Computed properties of Sn2BiSb3Te8 (R3m)

The starting structure is that of SnSb2Te4 (R-3m), with 1/4 of the Sb replaced by Bi in one ordered arrangement.

We optimised the atoms and lattice with plane-wave r2SCAN+rVV10 in our DFT code, keeping the symmetry. For comparison we relaxed it with rVV10 (our DFT code).

Computing times, on virtual CPUs of a shared AMD EPYC server
Method | k-points | One run
r2SCAN+rVV10 (our DFT code) | 7×7×1 | 2 min on 2 CPUs
r2SCAN+rVV10 (VASP) | 7×7×1 | not given
rVV10 (our DFT code) | 7×7×1 | 65 s on 2 CPUs
LAK (VASP) | 7×7×1 | not given
HSE06 (our DFT code) | 3×3×1 | 2.2 min on 2 CPUs
One run is the wall time to compute the 14-atom cell from scratch, at fixed geometry with those k-points, plus any analysis of its bands, orbitals and charges, which differs between methods. Semilocal runs correct the energies, forces and stresses of HSE06 (our DFT code) for a coarse k-mesh, and a single run's time leaves them out.

The crystal is trigonal (R3m). Its primitive cell in fractional coordinates:
a, b, c = 4.353, 4.353, 28.207 Å; α, β, γ = 94.43°, 94.43°, 60°
Sn 0.9996 0.9996 0.9989
Sn 0.501 0.501 0.5029
Sb 0.2874 0.2874 0.8622
Sb 0.2131 0.2131 0.6394
Sb 0.7119 0.7119 0.1356
Te 0.4335 0.4335 0.3006
Te 0.0648 0.0648 0.1943
Te 0.3552 0.3552 0.0655
Te 0.1453 0.1453 0.4359
Te 0.9345 0.9345 0.8034
Te 0.566 0.566 0.698
Te 0.8564 0.8564 0.5693
Te 0.644 0.644 0.932
Bi 0.7874 0.7874 0.3621

Sn has 6 Te at 3.13 to 3.14 Å; Bi has 6 Te at 3.05 to 3.26 Å; Sb has 6 Te at 3.00 to 3.19 Å.

At 0 K, rVV10 finds no imaginary vibration at the zone centre.

Method | Formation energy (eV/atom) | Bulk modulus (GPa) | Shear modulus (GPa)
r2SCAN+rVV10 | −0.200 | n/a | n/a
rVV10 | −0.193 | 36 | 22